Crystal record: KTlSeS (Ima2)

KTlSeS was modelled from KTlSe2 (I4/mcm) by replacing 50% of the Se by S in an ordered pattern.

Method
Our DFT code relaxed the cell in r2SCAN, with our DFT code's soft PAW datasets, plane waves to 500 eV, Gaussian smearing of 0.02 eV. That geometry also served for the hybrid HSE06 (our DFT code). A copy was also relaxed with PBEsol (our DFT code) and the machine-learned potential PET-OMAD-S.

Computing times, on virtual CPUs of a shared AMD EPYC server
Method | k-points | One run
r2SCAN (our DFT code) | 5×5×5 | 85 s on 1 CPU
PBEsol (our DFT code) | 5×5×5 | 45 s on 1 CPU
MS-B86bl (VASP) | 5×5×5 | not given
r2SCAN+D3(BJ) (GPAW) | 5×5×5 | not given
HSE06 (our DFT code) | 3×3×3 | 60 s on 1 CPU
DD-r2SCANH (our DFT code) | 3×3×3 | 1.8 min on 1 CPU
PET-OMAD-S | n/a | under 1 s on 1 CPU
One run is the wall time to compute the 8-atom cell from scratch, at fixed geometry with those k-points, plus any analysis of its bands, orbitals and charges, which differs between methods. One run of DD-r2SCANH (our DFT code) leaves out the run for its permittivity.

Spin-orbit coupling is left out of the properties listed below, though the crystal holds Tl. The formation energy's elemental references include the S8 molecule.

Structure
The crystal is orthorhombic, Ima2 (No. 46), with a = 7.026 Å, b = 8.000 Å, c = 7.988 Å. Its sites are K 4a (0, 0, 0.251); Se 4b (1/4, 0.678, 0.426); S 4b (1/4, 0.332, 0.078); Tl 4a (0, 0, 0.745).

Properties
Property | r2SCAN | HSE06 | PBEsol | PET-OMAD-S
Band gap (eV) | 1.61 | 2.11 | 1.24 | n/a
Formation energy (eV/atom) | −0.796 | n/a | −0.638 | −0.631
Volume per atom (Å³) | 28.06 | n/a | 27.03 | 26.99
Mean static permittivity | 11.4 | n/a | n/a | n/a
Bulk modulus (GPa) | n/a | n/a | 23 | 22
Harmonic-mean hole mass (m_e) | 0.99 | n/a | 0.92 | n/a

In r2SCAN the gap is nearly direct; the valence edge is mainly Se p and S p; the conduction edge is mainly Tl s, Se p and S p. MS-B86bl in the program VASP disagrees on the volume per atom, giving 30.43 Å³.

Stability
At 0 K, r2SCAN finds no imaginary vibration at the zone centre. Its r2SCAN energy of mixing from KTlSe2 and KTlS2 in the I4/mcm structure is +5 meV/atom.